BiIn2YTe6 (Cm)

BiIn2YTe6 was modelled from BiIn2SbTe6 (Cm; itself made from Sb2Te3 by substitution) by replacing Sb by Y.

The geometry is from r2SCAN+D3(BJ) (VASP, 450 eV cutoff) under symmetry constraints. Single-point runs followed with the hybrid HSE06+D3(BJ) (VASP). Values from rev-vdW-DF2 (VASP) follow a separate relaxation.

Computing times, on virtual CPUs of a shared Intel Xeon server
Method | k-points | One run
r2SCAN+D3(BJ) (VASP) | 8×5×8 | not given
r2SCAN+D3(BJ) (GPAW) | 8×5×8 | 27 min on 8 CPUs
rev-vdW-DF2 (VASP) | 8×5×8 | not given
HSE06+D3(BJ) (VASP) | 4×3×4 | not given
HSE12 (VASP) | 4×3×4 | not given
One run is the wall time to compute the 10-atom cell from scratch, at fixed geometry with those k-points, plus any analysis of its bands, orbitals and charges, which differs between methods.

Spin-orbit coupling is left out of the properties listed below, though the crystal holds Bi and Te.

data_BiIn2YTe6
_symmetry_space_group_name_H-M 'Cm'
_symmetry_Int_Tables_number 8
_cell_length_a 21.157
_cell_length_b 4.273
_cell_length_c 7.563
_cell_angle_alpha 90
_cell_angle_beta 99.71
_cell_angle_gamma 90
loop_
_atom_site_label
_atom_site_fract_x
_atom_site_fract_y
_atom_site_fract_z
In1 0.3868 0 0.8325
In2 0.1078 0 0.6782
Y1 0.9133 0 0.3032
Te1 0.1777 0 0.385
Te2 0.3227 0 0.1297
Te3 0.9896 0 0.9813
Te4 0.6716 0 0.8886
Te5 0.8322 0 0.606
Te6 0.5069 0 0.5067
Bi1 0.5914 0 0.1887

Band gap (eV): r2SCAN+D3(BJ) gives 0.50, HSE06+D3(BJ) gives 0.74, rev-vdW-DF2 gives 0.05
Formation energy (eV/atom): r2SCAN+D3(BJ) gives −0.643, rev-vdW-DF2 gives −0.498
Volume per atom (Å³): r2SCAN+D3(BJ) gives 33.70, rev-vdW-DF2 gives 33.37
Harmonic-mean electron mass (m_e): r2SCAN+D3(BJ) gives 0.297

In r2SCAN+D3(BJ) the gap is indirect; the valence edge is mainly Te p; the conduction edge is mainly In s and Te p.